Relaxed structures: TlAlSb2

In TlAlSb2, every Al atom was replaced by Ni or Ga. Each began in the structure of TlAlSb2, and the atoms and the lattice relaxed within its symmetry.

TlAlSb2 (P-4m2), relaxed in revPBE (GPAW):
{"group": "P-4m2", "cell": {"a": 4.606, "c": 6.576}, "sites": [["Al", "1a", 0, 0, 0], ["Sb", "2g", 0, 0.5, 0.2265], ["Tl", "1c", 0.5, 0.5, 0.5]]}

TlAlSb2 (P-4m2), relaxed in r2SCAN (VASP):
{"group": "P-4m2", "cell": {"a": 4.535, "c": 6.447}, "sites": [["Al", "1a", 0, 0, 0], ["Sb", "2g", 0, 0.5, 0.2278], ["Tl", "1c", 0.5, 0.5, 0.5]]}

TlAlSb2 (P-4m2), relaxed in vdW-DF-cx (SIESTA):
{"group": "P-4m2", "cell": {"a": 4.553, "c": 6.483}, "sites": [["Al", "1a", 0, 0, 0], ["Sb", "2g", 0, 0.5, 0.2275], ["Tl", "1c", 0.5, 0.5, 0.5]]}

TlNiSb2 (P-4m2), relaxed in revPBE (GPAW):
{"group": "P-4m2", "cell": {"a": 4.6, "c": 5.894}, "sites": [["Ni", "1a", 0, 0, 0], ["Sb", "2g", 0, 0.5, 0.1482], ["Tl", "1c", 0.5, 0.5, 0.5]]}

TlNiSb2 (P-4m2), relaxed in vdW-DF-cx (SIESTA):
{"group": "P-4m2", "cell": {"a": 4.583, "c": 5.599}, "sites": [["Ni", "1a", 0, 0, 0], ["Sb", "2g", 0, 0.5, 0.1543], ["Tl", "1c", 0.5, 0.5, 0.5]]}

TlGaSb2 (P-4m2), relaxed in revPBE (GPAW):
{"group": "P-4m2", "cell": {"a": 4.61, "c": 6.601}, "sites": [["Ga", "1a", 0, 0, 0], ["Sb", "2g", 0, 0.5, 0.228], ["Tl", "1c", 0.5, 0.5, 0.5]]}

TlGaSb2 (P-4m2), relaxed in r2SCAN (VASP):
{"group": "P-4m2", "cell": {"a": 4.512, "c": 6.467}, "sites": [["Ga", "1a", 0, 0, 0], ["Sb", "2g", 0, 0.5, 0.2278], ["Tl", "1c", 0.5, 0.5, 0.5]]}

TlGaSb2 (P-4m2), relaxed in vdW-DF-cx (SIESTA):
{"group": "P-4m2", "cell": {"a": 4.544, "c": 6.511}, "sites": [["Ga", "1a", 0, 0, 0], ["Sb", "2g", 0, 0.5, 0.2281], ["Tl", "1c", 0.5, 0.5, 0.5]]}

TlNiSb2 (P-4m2), held on the lattice of TlAlSb2, relaxed in PBEsol (VASP):
{"group": "P-4m2", "cell": {"a": 4.521, "c": 6.417}, "sites": [["Ni", "1a", 0, 0, 0], ["Sb", "2g", 0, 0.5, 0.1401], ["Tl", "1c", 0.5, 0.5, 0.5]]}

TlNiSb2 (P-4m2), held on the lattice of TlAlSb2, relaxed in revPBE (GPAW):
{"group": "P-4m2", "cell": {"a": 4.608, "c": 6.581}, "sites": [["Ni", "1a", 0, 0, 0], ["Sb", "2g", 0, 0.5, 0.1357], ["Tl", "1c", 0.5, 0.5, 0.5]]}

TlNiSb2 (P-4m2), held on the lattice of TlAlSb2, relaxed in vdW-DF-cx (SIESTA):
{"group": "P-4m2", "cell": {"a": 4.555, "c": 6.49}, "sites": [["Ni", "1a", 0, 0, 0], ["Sb", "2g", 0, 0.5, 0.1477], ["Tl", "1c", 0.5, 0.5, 0.5]]}
